Monoclinic KAgCdSe2 from first principles

The starting structure is a calculated one from the Alexandria database (agm002283239).

The DFT code relaxed the cell in r2SCAN, with the DFT code's soft PAW datasets, plane waves to 500 eV, Gaussian smearing of 0.02 eV. That geometry also served for the hybrid HSE06. A copy was also relaxed with PBEsol and the machine-learned potential PET-MAD-S 1.6+D3(BJ).

Computing times, on virtual CPUs of a shared AMD EPYC server
Method | k-points | One run
r2SCAN | 4×5×4 | 1.9 min on 1 CPU
PBEsol | 4×5×4 | 72 s on 1 CPU
r2SCAN+D4 | 4×5×4 | 62 s on 1 CPU
HSE06 | 2×3×2 | 87 s on 1 CPU
RS-DDH | 2×3×2 | 1.7 min on 1 CPU
PET-MAD-S 1.6+D3(BJ) | n/a | under 1 s on 1 CPU
One run is the wall time to compute the 10-atom cell from scratch, at fixed geometry with those k-points, plus any analysis of its bands, orbitals and charges, which differs between methods. One run of RS-DDH leaves out the run for its permittivity.

Property | r2SCAN | HSE06 | PBEsol | PET-MAD-S 1.6+D3(BJ)
Band gap (eV) | 2.00 | 2.45 | 1.51 | n/a
Formation energy (eV/atom) | −0.788 | n/a | −0.611 | −0.781
Volume per atom (Å³) | 29.18 | n/a | 27.99 | 28.14
Bulk modulus (GPa) | n/a | n/a | 19 | 21
Harmonic-mean electron mass (m_e) | 0.323 | n/a | 0.292 | n/a
Harmonic-mean hole mass (m_e) | 0.88 | n/a | 0.77 | n/a
Long-wavelength refractive index | 2.21 | n/a | 2.38 | n/a
Shear modulus (GPa) | n/a | n/a | 6 | 8
Debye temperature from elasticity (K) | n/a | n/a | 126 | 142

In r2SCAN the gap is indirect; the valence edge is mainly Se p.

At 0 K, r2SCAN finds a vibration that is very soft or unstable.

The crystal is monoclinic (P2/c). Its primitive cell in extended XYZ format, in Å:
10
Lattice="7.4004 0 0.0215 0 5.7332 0 -1.8481 0 6.8731" pbc="T T T"
K -0.462 1.662 1.718
K -1.386 4.071 5.155
Se 0.18 1.121 6.438
Se 5.373 4.613 0.457
Se 4.448 1.121 3.894
Se 1.104 4.613 3.001
Ag 3.7 2.867 0.011
Ag 2.776 2.867 3.447
Cd 3.238 0.006 1.729
Cd 2.314 5.727 5.166

Cd has 4 Se at 2.72 to 2.73 Å.